Relaxed structures: Ag2CdGeS4

In Ag2CdGeS4, one S atom in 16 (site 1 of 3) was replaced by P, Cl or Te. All runs used one cell of 32 atoms, in which the atoms and the lattice relaxed.

Ag2CdGeS4 (Pmn21), relaxed in r2SCAN+D3(BJ):
{"group": "Pmn2_1", "cell": {"a": 7.725, "b": 7.057, "c": 6.625}, "sites": [["Ag", "4b", 0.2407, 0.174, 0.9999], ["Cd", "2a", 0, 0.3584, 0.4785], ["Ge", "2a", 0, 0.6747, 0.983], ["S", "2a", 0, 0.382, 0.8627], ["S", "2a", 0, 0.6809, 0.3178], ["S", "4b", 0.2326, 0.8331, 0.8763]]}

P substituting for S (site 1 of 3) in Ag2CdGeS4 (Pmn21), 1 in 16, spin-polarized, relaxed in r2SCAN:
32
Lattice="0 7.1232 6.6571 0 -7.1488 6.6843 7.7117 -0.0128 6.6707" pbc="T T T"
Ag 1.986 1.235 3.312
Cd 0 -2.609 3.506
S 2.07 -1.2 4.123
S 0 2.276 4.57
Ag 1.652 -1.234 6.665
Ge 0 -4.824 6.779
Ag 5.79 -1.295 6.759
Ge 0 2.321 6.783
Cd 3.88 2.571 6.769
S 1.802 -5.97 7.482
S 1.815 1.213 7.481
S 5.909 1.166 7.469
P 0 -2.709 7.634
S 0 4.394 7.591
S 3.716 -2.273 7.883
Ag 1.998 1.165 9.997
Ag 5.726 1.223 9.982
Ge 3.82 -2.331 10.129
Ge 3.892 4.805 10.115
Cd 0 -2.594 10.152
S 5.642 -1.213 10.794
S 3.861 -4.413 10.896
S 2.059 -1.214 10.904
S 3.851 2.723 10.882
S 5.653 5.922 10.891
S 0 2.226 11.198
Ag 6.06 -1.247 13.336
Ag 1.921 -1.308 13.43
Cd 3.832 2.558 13.44
S 5.896 1.2 14.152
S 3.996 -2.286 14.554
Ag 5.713 1.152 16.667

P substituting for S (site 1 of 3) in Ag2CdGeS4 (Pmn21), 1 in 16, spin-polarized, relaxed in PBEsol:
32
Lattice="0 6.9945 6.5992 0 -7.0029 6.6082 7.6894 -0.0042 6.6037" pbc="T T T"
Ag 1.962 1.232 3.283
Cd 0 -2.538 3.469
S 2.054 -1.151 4.1
S 0 2.227 4.493
Ag 1.755 -1.216 6.588
Ge 0 -4.686 6.716
Ag 5.778 -1.266 6.675
Ge 0 2.284 6.717
Cd 3.873 2.498 6.713
S 1.797 -5.865 7.428
S 5.892 1.134 7.424
S 1.817 1.175 7.436
P 0 -2.553 7.514
S 0 4.374 7.516
S 3.745 -2.211 7.774
Ag 1.978 1.173 9.906
Ag 5.727 1.227 9.887
Cd 0 -2.515 10.003
Ge 3.813 -2.284 10.031
Ge 3.876 4.714 10.027
S 5.635 -1.155 10.704
S 3.848 -4.381 10.785
S 2.042 -1.163 10.804
S 3.841 2.617 10.781
S 5.647 5.836 10.799
S 0 2.178 11.065
Ag 5.934 -1.22 13.191
Ag 1.911 -1.27 13.279
Cd 3.817 2.494 13.316
S 5.872 1.171 14.04
S 3.945 -2.215 14.378
Ag 5.712 1.168 16.51

P substituting for S (site 1 of 3) in Ag2CdGeS4 (Pmn21), 1 in 16, spin-polarized, relaxed in r2SCAN+D3(BJ):
32
Lattice="0 7.0823 6.6179 0 -7.1185 6.6564 7.6421 -0.0181 6.6372" pbc="T T T"
Ag 1.981 1.239 3.284
Cd 0 -2.601 3.506
S 2.046 -1.177 4.099
S 0 2.254 4.544
Ag 1.607 -1.238 6.616
Ge 0 -4.822 6.75
Ag 5.741 -1.312 6.729
Cd 3.847 2.56 6.736
Ge 0 2.295 6.75
S 1.796 -5.965 7.447
S 5.847 1.135 7.427
S 1.809 1.187 7.438
P 0 -2.722 7.617
S 0 4.357 7.563
S 3.665 -2.257 7.842
Ag 1.991 1.153 9.933
Ag 5.661 1.221 9.921
Cd 0 -2.59 10.121
Ge 3.783 -2.316 10.08
Ge 3.86 4.785 10.061
S 5.596 -1.195 10.736
S 3.831 -4.389 10.849
S 3.811 2.711 10.83
S 5.61 5.901 10.841
S 2.032 -1.2 10.86
S 0 2.197 11.137
Ag 6.035 -1.256 13.254
Ag 1.901 -1.33 13.366
Cd 3.795 2.542 13.373
S 5.833 1.169 14.075
S 3.977 -2.275 14.48
Ag 5.651 1.134 16.57

Cl substituting for S (site 1 of 3) in Ag2CdGeS4 (Pmn21), 1 in 16, relaxed in r2SCAN:
32
Lattice="0 7.257 6.7801 0 -7.0802 6.5914 7.7875 0.0884 6.6857" pbc="T T T"
Cd 0 -2.722 3.366
Ag 1.956 1.232 3.376
S 2.03 -1.272 4.08
S 0 2.44 4.553
Ag 2.1 -0.931 6.539
Ge 0 -4.793 6.661
Ag 5.758 -1.184 6.752
Ge 0 2.474 6.784
Cd 3.951 2.619 6.867
S 1.821 -5.953 7.448
S 5.966 1.215 7.542
S 1.805 1.369 7.519
S 0 4.556 7.573
Cl 0 -2.16 7.818
S 3.777 -2.275 7.894
S 4.01 4.894 7.989
Ag 2.099 1.378 10.017
Ge 3.887 -2.252 10.123
Ag 5.831 1.32 10.061
Ge 3.901 4.916 10.217
Cd 0 -2.227 10.372
S 5.757 -1.184 10.766
S 3.841 -4.33 10.9
S 2.187 -1.029 10.91
S 3.946 2.839 10.994
S 5.601 6.14 11.004
S 0 2.235 11.157
Ag 5.687 -0.843 13.224
Ag 2.03 -1.095 13.438
Cd 3.836 2.707 13.553
S 5.982 1.457 14.204
Ag 5.688 1.467 16.702

Cl substituting for S (site 1 of 3) in Ag2CdGeS4 (Pmn21), 1 in 16, relaxed in PBEsol:
32
Lattice="0 7.1145 6.6829 0 -6.9782 6.5366 7.7532 0.0682 6.6097" pbc="T T T"
Cd 0 -2.634 3.344
Ag 1.952 1.217 3.326
S 2.022 -1.215 4.065
S 0 2.351 4.46
Ag 2.101 -0.952 6.488
Ge 0 -4.716 6.636
Ag 5.742 -1.207 6.658
Ge 0 2.411 6.705
Cd 3.932 2.527 6.774
S 1.829 -5.902 7.397
S 5.924 1.144 7.47
S 1.807 1.303 7.457
S 0 4.51 7.478
Cl 0 -2.169 7.697
S 3.776 -2.245 7.772
Ag 2.054 1.349 9.914
Ag 5.802 1.286 9.936
Ge 3.869 -2.238 10.013
Ge 3.884 4.809 10.086
Cd 0 -2.231 10.252
S 5.732 -1.147 10.675
S 3.826 -4.332 10.774
S 2.149 -1.016 10.791
S 3.927 2.714 10.848
S 5.604 6.03 10.864
S 0 2.198 11.019
Ag 5.652 -0.884 13.098
Ag 2.011 -1.139 13.268
Cd 3.822 2.595 13.384
S 5.946 1.371 14.066
S 3.978 -2.177 14.381
Ag 5.699 1.417 16.524

Cl substituting for S (site 1 of 3) in Ag2CdGeS4 (Pmn21), 1 in 16, relaxed in r2SCAN+D3(BJ):
32
Lattice="0 7.2223 6.7667 0 -7.0199 6.5501 7.7306 0.1012 6.6584" pbc="T T T"
Cd 0 -2.73 3.337
Ag 1.943 1.227 3.37
S 2 -1.262 4.047
S 0 2.438 4.533
Ag 2.077 -0.906 6.481
Ge 0 -4.752 6.625
Ag 5.7 -1.172 6.724
Ge 0 2.474 6.757
Cd 3.926 2.615 6.854
S 1.808 -5.913 7.415
S 5.923 1.208 7.523
S 1.794 1.368 7.493
S 0 4.548 7.546
Cl 0 -2.075 7.793
S 3.727 -2.243 7.859
Ag 5.788 1.328 10.028
Ag 2.104 1.401 9.968
Ge 3.856 -2.215 10.078
Ge 3.875 4.906 10.187
Cd 0 -2.173 10.328
S 5.731 -1.161 10.705
S 3.805 -4.283 10.859
S 2.176 -0.984 10.873
S 3.926 2.838 10.967
S 5.555 6.137 10.981
S 0 2.207 11.118
Ag 5.654 -0.805 13.14
Ag 2.031 -1.071 13.382
Cd 3.804 2.717 13.512
S 5.936 1.469 14.151
S 4.003 -2.142 14.518
Ag 5.627 1.502 16.627

Te substituting for S (site 1 of 3) in Ag2CdGeS4 (Pmn21), 1 in 16, relaxed in r2SCAN:
32
Lattice="0 7.2041 6.7459 0 -7.1255 6.6627 7.8219 0.0393 6.7043" pbc="T T T"
Ag 2.005 1.281 3.354
Cd 0 -2.608 3.487
S 2.092 -1.203 4.099
S 0 2.306 4.627
Ag 2.167 -1.015 6.597
Ge 0 -4.882 6.732
Ag 5.926 -1.23 6.738
Ge 0 2.371 6.853
Cd 3.952 2.598 6.853
S 1.813 -5.973 7.487
S 6.009 1.192 7.529
Te 0 -2.479 7.559
S 1.836 1.301 7.575
S 0 4.449 7.649
S 3.934 -2.301 7.927
S 3.888 4.863 7.969
Ag 2.066 1.269 10.092
Ag 5.817 1.321 10.058
Ge 3.911 -2.294 10.153
Ge 3.911 4.87 10.194
Cd 0 -2.475 10.357
S 5.73 -1.164 10.804
S 2.148 -1.148 10.926
S 3.899 -4.374 10.952
S 3.923 2.791 10.993
S 5.674 6.017 10.967
S 0 2.268 11.244
Ag 5.655 -0.976 13.302
Ag 1.896 -1.191 13.442
Cd 3.87 2.638 13.557
S 5.985 1.34 14.28
Ag 5.756 1.308 16.797

Te substituting for S (site 1 of 3) in Ag2CdGeS4 (Pmn21), 1 in 16, relaxed in PBEsol:
32
Lattice="0 7.0734 6.6593 0 -7.0128 6.5948 7.789 0.0303 6.627" pbc="T T T"
Ag 1.984 1.264 3.314
Cd 0 -2.542 3.458
S 2.079 -1.159 4.073
S 0 2.239 4.534
Ag 2.158 -1.015 6.529
Ge 0 -4.811 6.668
Ag 5.891 -1.232 6.664
Ge 0 2.325 6.772
Cd 3.942 2.527 6.759
S 1.818 -5.905 7.431
Te 0 -2.404 7.479
S 5.971 1.138 7.463
S 1.844 1.255 7.504
S 0 4.418 7.556
S 3.914 -2.256 7.8
S 3.875 4.787 7.833
Ag 5.805 1.295 9.941
Ge 3.889 -2.27 10.038
Ag 2.03 1.245 9.975
Ge 3.9 4.773 10.07
Cd 0 -2.435 10.247
S 5.71 -1.129 10.7
S 3.883 -4.369 10.814
S 2.123 -1.118 10.823
S 3.906 2.674 10.846
S 5.666 5.925 10.855
S 0 2.21 11.082
Ag 5.631 -0.984 13.156
Ag 1.898 -1.202 13.291
Cd 3.847 2.557 13.386
S 5.945 1.285 14.131
Ag 5.759 1.275 16.602

Te substituting for S (site 1 of 3) in Ag2CdGeS4 (Pmn21), 1 in 16, relaxed in r2SCAN+D3(BJ):
32
Lattice="0 7.1629 6.7191 0 -7.0771 6.6281 7.7599 0.0429 6.6736" pbc="T T T"
Ag 1.997 1.284 3.334
Cd 0 -2.596 3.476
S 2.067 -1.18 4.076
S 0 2.286 4.605
Ag 2.161 -1.01 6.556
Ge 0 -4.85 6.701
Ag 5.892 -1.224 6.696
Ge 0 2.352 6.825
Cd 3.922 2.583 6.83
S 1.803 -5.944 7.454
Te 0 -2.456 7.524
S 5.957 1.176 7.5
S 1.827 1.282 7.546
S 0 4.42 7.626
S 3.908 -2.281 7.888
S 3.852 4.839 7.934
Ag 2.062 1.278 10.042
Ag 5.763 1.327 10.007
Ge 3.881 -2.267 10.106
Ge 3.879 4.853 10.151
Cd 0 -2.456 10.308
S 5.693 -1.137 10.75
S 3.866 -4.336 10.909
S 2.125 -1.121 10.874
S 5.635 5.999 10.919
S 3.894 2.784 10.955
S 0 2.25 11.194
Ag 5.598 -0.967 13.23
Ag 1.868 -1.181 13.37
Cd 3.838 2.626 13.504
S 5.933 1.325 14.219
Ag 5.698 1.321 16.716
